Relaxed structures: MoS2

Biaxial strain was applied to a sheet of MoS2 in its plane. Positive strain is tensile. Only the atoms relaxed in the strained cells.

A sheet of MoS2, +3.6% biaxial strain in its plane, relaxed in PBE (Quantum ESPRESSO):
3
Lattice="3.2992 0 0 -1.6496 2.8572 0 0 0 16.1259" pbc="T T F"
S 1.65 0.952 6.535
Mo 0 0 8.063
S 1.65 0.952 9.59
